Relaxed structures: Hf2ZrSnO8

In Hf2ZrSnO8, one Hf atom in 4 (site 1 of 2) was replaced by Y, Nb or La. All runs used one cell of 24 atoms, in which the atoms and the lattice relaxed.

Hf2ZrSnO8 (Pmmm), relaxed in r2SCAN (VASP):
{"group": "Pmmm", "cell": {"a": 3.215, "b": 6.807, "c": 6.84}, "sites": [["Hf", "1d", 0.5, 0, 0.5], ["Hf", "1g", 0, 0.5, 0.5], ["O", "2o", 0.5, 0.1972, 0], ["O", "2p", 0.5, 0.3059, 0.5], ["O", "2q", 0, 0, 0.3073], ["O", "2r", 0, 0.5, 0.1949], ["Sn", "1f", 0.5, 0.5, 0], ["Zr", "1a", 0, 0, 0]]}

Y substituting for Hf (site 1 of 2) in Hf2ZrSnO8 (Pmmm), 1 in 4, spin-polarized, relaxed in r2SCAN (VASP):
{"group": "Cmmm", "cell": {"a": 6.508, "b": 13.759, "c": 6.887}, "sites": [["Hf", "2a", 0, 0, 0], ["Hf", "4h", 0.2484, 0.5, 0.5], ["O", "4k", 0, 0, 0.3068], ["O", "4l", 0, 0.5, 0.3183], ["O", "8n", 0, 0.2556, 0.1986], ["O", "8p", 0.2309, 0.1008, 0], ["O", "8q", 0.2462, 0.1531, 0.5], ["Sn", "4j", 0, 0.2518, 0.5], ["Y", "2b", 0, 0.5, 0], ["Zr", "4e", 0.25, 0.25, 0]]}

Y substituting for Hf (site 1 of 2) in Hf2ZrSnO8 (Pmmm), 1 in 4, spin-polarized, relaxed in PBEsol (VASP):
{"group": "Cmmm", "cell": {"a": 6.488, "b": 13.745, "c": 6.879}, "sites": [["Hf", "2a", 0, 0, 0], ["Hf", "4h", 0.2486, 0.5, 0.5], ["O", "4k", 0, 0, 0.3068], ["O", "4l", 0, 0.5, 0.3178], ["O", "8n", 0, 0.2553, 0.1976], ["O", "8p", 0.2317, 0.1008, 0], ["O", "8q", 0.2464, 0.1528, 0.5], ["Sn", "4j", 0, 0.2518, 0.5], ["Y", "2b", 0, 0.5, 0], ["Zr", "4e", 0.25, 0.25, 0]]}

Nb substituting for Hf (site 1 of 2) in Hf2ZrSnO8 (Pmmm), 1 in 4, spin-polarized, relaxed in r2SCAN (VASP):
{"group": "Cmmm", "cell": {"a": 6.442, "b": 13.667, "c": 6.78}, "sites": [["Hf", "2a", 0, 0, 0], ["Hf", "4h", 0.2484, 0, 0.5], ["Nb", "2b", 0, 0.5, 0], ["O", "4k", 0, 0, 0.3074], ["O", "4l", 0, 0.5, 0.3004], ["O", "8n", 0, 0.2494, 0.1977], ["O", "8p", 0.2486, 0.0964, 0], ["O", "8q", 0.2489, 0.348, 0.5], ["Sn", "4j", 0, 0.2496, 0.5], ["Zr", "4e", 0.25, 0.25, 0]]}

Nb substituting for Hf (site 1 of 2) in Hf2ZrSnO8 (Pmmm), 1 in 4, spin-polarized, relaxed in PBEsol (VASP):
{"group": "Cmmm", "cell": {"a": 6.393, "b": 13.678, "c": 6.796}, "sites": [["Hf", "2a", 0, 0, 0], ["Hf", "4h", 0.2495, 0, 0.5], ["Nb", "2b", 0, 0.5, 0], ["O", "4k", 0, 0, 0.3052], ["O", "4l", 0, 0.5, 0.3008], ["O", "8n", 0, 0.248, 0.1961], ["O", "8p", 0.2443, 0.4048, 0], ["O", "8q", 0.2485, 0.3486, 0.5], ["Sn", "4j", 0, 0.2494, 0.5], ["Zr", "4e", 0.25, 0.25, 0]]}

La substituting for Hf (site 1 of 2) in Hf2ZrSnO8 (Pmmm), 1 in 4, relaxed in r2SCAN (VASP):
{"group": "Cmmm", "cell": {"a": 6.63, "b": 13.752, "c": 6.882}, "sites": [["Hf", "2a", 0, 0, 0], ["Hf", "4h", 0.2402, 0, 0.5], ["La", "2b", 0, 0.5, 0], ["O", "4k", 0, 0, 0.3083], ["O", "4l", 0, 0.5, 0.3297], ["O", "8n", 0, 0.2601, 0.1974], ["O", "8p", 0.2196, 0.1021, 0], ["O", "8q", 0.2432, 0.1531, 0.5], ["Sn", "4j", 0, 0.2537, 0.5], ["Zr", "4e", 0.25, 0.25, 0]]}

La substituting for Hf (site 1 of 2) in Hf2ZrSnO8 (Pmmm), 1 in 4, relaxed in PBEsol (VASP):
{"group": "Cmmm", "cell": {"a": 6.602, "b": 13.747, "c": 6.876}, "sites": [["Hf", "2a", 0, 0, 0], ["Hf", "4h", 0.2413, 0, 0.5], ["La", "2b", 0, 0.5, 0], ["O", "4k", 0, 0, 0.3081], ["O", "4l", 0, 0.5, 0.3285], ["O", "8n", 0, 0.2596, 0.1962], ["O", "8p", 0.2206, 0.102, 0], ["O", "8q", 0.2436, 0.1528, 0.5], ["Sn", "4j", 0, 0.2535, 0.5], ["Zr", "4e", 0.25, 0.25, 0]]}
